Relaxed structures: BeHg3SeTe3

Hydrostatic pressure was applied to BeHg3SeTe3. The atoms and the lattice relaxed at each pressure.

BeHg3SeTe3 (Amm2), relaxed in r2SCAN (VASP):
{"group": "Amm2", "cell": {"a": 4.402, "b": 8.828, "c": 12.561}, "sites": [["Be", "2b", 0.5, 0, 0.251], ["Hg", "2b", 0.5, 0, 0.7454], ["Hg", "4d", 0, 0.2492, 0.504], ["Se", "2a", 0, 0, 0.6246], ["Te", "2a", 0, 0, 0.1447], ["Te", "4e", 0.5, 0.2285, 0.3631]]}

BeHg3SeTe3 (Amm2), relaxed in MS2 (VASP):
{"group": "Amm2", "cell": {"a": 4.358, "b": 8.748, "c": 12.456}, "sites": [["Be", "2b", 0.5, 0, 0.2506], ["Hg", "2b", 0.5, 0, 0.7467], ["Hg", "4d", 0, 0.2499, 0.5035], ["Se", "2a", 0, 0, 0.6246], ["Te", "2a", 0, 0, 0.144], ["Te", "4e", 0.5, 0.2291, 0.3636]]}

BeHg3SeTe3 (Amm2), at 1 GPa, relaxed in r2SCAN (VASP):
{"group": "Amm2", "cell": {"a": 4.368, "b": 8.772, "c": 12.479}, "sites": [["Be", "2b", 0.5, 0, 0.2507], ["Hg", "2b", 0.5, 0, 0.7457], ["Hg", "4d", 0, 0.2498, 0.5041], ["Se", "2a", 0, 0, 0.6244], ["Te", "2a", 0, 0, 0.145], ["Te", "4e", 0.5, 0.2283, 0.363]]}

BeHg3SeTe3 (Amm2), at 1 GPa, relaxed in PBEsol (VASP):
{"group": "Amm2", "cell": {"a": 4.332, "b": 8.701, "c": 12.374}, "sites": [["Be", "2b", 0.5, 0, 0.2498], ["Hg", "2b", 0.5, 0, 0.746], ["Hg", "4d", 0, 0.2492, 0.5041], ["Se", "2a", 0, 0, 0.6248], ["Te", "2a", 0, 0, 0.1451], ["Te", "4e", 0.5, 0.228, 0.363]]}

BeHg3SeTe3 (Amm2), at 2 GPa, relaxed in r2SCAN (VASP):
{"group": "Amm2", "cell": {"a": 4.336, "b": 8.721, "c": 12.406}, "sites": [["Be", "2b", 0.5, 0, 0.2503], ["Hg", "2b", 0.5, 0, 0.7461], ["Hg", "4d", 0, 0.2496, 0.0042], ["Se", "2a", 0, 0, 0.6242], ["Te", "2a", 0, 0, 0.1453], ["Te", "4e", 0.5, 0.228, 0.3628]]}

BeHg3SeTe3 (Amm2), at 2 GPa, relaxed in PBEsol (VASP):
{"group": "Amm2", "cell": {"a": 4.301, "b": 8.653, "c": 12.302}, "sites": [["Be", "2b", 0.5, 0, 0.2495], ["Hg", "2b", 0.5, 0, 0.7464], ["Hg", "4d", 0, 0.2498, 0.5043], ["Se", "2a", 0, 0, 0.6246], ["Te", "2a", 0, 0, 0.1454], ["Te", "4e", 0.5, 0.2277, 0.3628]]}

BeHg3SeTe3 (Amm2), at 3 GPa, relaxed in r2SCAN (VASP):
{"group": "Amm2", "cell": {"a": 4.307, "b": 8.675, "c": 12.34}, "sites": [["Be", "2b", 0.5, 0, 0.25], ["Hg", "2b", 0.5, 0, 0.7464], ["Hg", "4d", 0, 0.2489, 0.0043], ["Se", "2a", 0, 0, 0.6239], ["Te", "2a", 0, 0, 0.1456], ["Te", "4e", 0.5, 0.2278, 0.3627]]}

BeHg3SeTe3 (Amm2), at 3 GPa, relaxed in PBEsol (VASP):
{"group": "Amm2", "cell": {"a": 4.273, "b": 8.608, "c": 12.24}, "sites": [["Be", "2b", 0.5, 0, 0.2493], ["Hg", "2b", 0.5, 0, 0.7466], ["Hg", "4d", 0, 0.2496, 0.0044], ["Se", "2a", 0, 0, 0.6243], ["Te", "2a", 0, 0, 0.1458], ["Te", "4e", 0.5, 0.2274, 0.3627]]}

BeHg3SeTe3 (Amm2), at 3 GPa, relaxed in MS2 (VASP):
{"group": "Amm2", "cell": {"a": 4.27, "b": 8.602, "c": 12.239}, "sites": [["Be", "2b", 0.5, 0, 0.2496], ["Hg", "2b", 0.5, 0, 0.7475], ["Hg", "4d", 0, 0.2482, 0.0038], ["Se", "2a", 0, 0, 0.6239], ["Te", "2a", 0, 0, 0.1451], ["Te", "4e", 0.5, 0.2282, 0.3632]]}
